SmSb2O4Cl (P4/mmm)

SmSb2O4Cl was modelled from SmBi2O4Cl (P4/mmm) by replacing Bi by Sb.

The geometry is from PBEsol (420 eV cutoff) under symmetry constraints. Values from the hybrid HSE06 and the machine-learned potential MACE-MPA-0 follow a separate relaxation.

Computing times, on virtual CPUs of a shared AMD EPYC server
Method | k-points | One run
PBEsol | 9×9×4 | 83 s on 1 CPU
r2SCAN | 9×9×4 | 1.9 min on 2 CPUs
HSE06 | 7×7×3 | 2.6 min on 6 CPUs
MACE-MPA-0 | n/a | under 1 s on 1 CPU
One run is the wall time to compute the 8-atom cell from scratch, at fixed geometry with those k-points, plus any analysis of its bands, orbitals and charges, which differs between methods.

PBEsol: Without U the 4f levels lie too near the Fermi level. HSE06: An open 4f shell can settle in one of several states, which need not be the lowest. HSE06 tends to make a metal's bands too wide and its moments too large, so a GGA is often nearer to measurement. The spins were started parallel, and another order may lie lower.

The crystal is tetragonal (P4/mmm). Its primitive cell in JSON:
{"lattice_angstrom": [[3.7823, 0.0, 0.0], [0.0, 3.7823, 0.0], [0.0, 0.0, 8.7156]], "species": ["O", "O", "O", "O", "Cl", "Sm", "Sb", "Sb"], "fractional": [[0.0, 0.5, 0.167], [0.0, 0.5, 0.833], [0.5, 0.0, 0.167], [0.5, 0.0, 0.833], [0.0, 0.0, 0.5], [0.0, 0.0, 0.0], [0.5, 0.5, 0.2866], [0.5, 0.5, 0.7134]]}

Property | PBEsol | HSE06 | MACE-MPA-0
Formation energy (eV/atom) | −1.949 | n/a | −2.138
Spin moment per atom (μB) | 0.62 | 0.62 | n/a
Volume per atom (Å³) | 15.59 | 15.92 | 16.22
Bulk modulus (GPa) | n/a | n/a | 81

It has no band gap in PBEsol, and the states at the Fermi level are mainly Sm f. It has none in HSE06 either. r2SCAN in a DFT program disagrees on the band gap, giving 0.40 eV.

A sample of this composition has been made, with a cell that fits P4/ncc (Locke et al., 2022).

At 0 K, MACE-MPA-0 finds no imaginary vibration in a supercell of 32 atoms.